Computed properties of Nb4VRh5 (P4/mmm)

The starting structure is a calculated one from the Alexandria database (agm006121495).

Method
The geometry is from r2SCAN (VASP, 500 eV cutoff) under symmetry constraints. Values from the machine-learned potential PET-OMat-S follow a separate relaxation.

Computing times, on virtual CPUs of a shared Intel Xeon server
Method | k-points | One run
r2SCAN (VASP) | 12×12×2 | not given
r2SCAN (GPAW) | 12×12×2 | 3.4 min on 8 CPUs
PET-OMat-S | n/a | under 1 s on 1 CPU
One run is the wall time to compute the 10-atom cell from scratch, at fixed geometry with those k-points, plus any analysis of its bands, orbitals and charges, which differs between methods.

The density of states is a broadened average over interpolated bands, and can be 20% or more from the value at the Fermi level itself.

Structure
The crystal is tetragonal (P4/mmm). Its primitive cell in POSCAR format:
Nb4VRh5
1.0
-2.8309 0 0
0 -2.8309 0
0 0 18.9693
V Nb Rh
1 4 5
Direct
0 0 0
0 0 0.1937
0 0 0.8063
0 0 0.3976
0 0 0.6024
0.5 0.5 0.5
0.5 0.5 0.0871
0.5 0.5 0.9129
0.5 0.5 0.2957
0.5 0.5 0.7043

Properties
Formation energy (eV/atom): r2SCAN gives −0.449, PET-OMat-S gives −0.387
Volume per atom (Å³): r2SCAN gives 15.20, PET-OMat-S gives 15.55
Bulk modulus (GPa): PET-OMat-S gives 211
Density of states at E_F (states/eV per atom): r2SCAN gives 0.87

It has no band gap in r2SCAN, and the states at the Fermi level are mainly Nb d, Rh d and V d.

Stability
At 0 K, PET-OMat-S finds no imaginary vibration in a supercell of 40 atoms.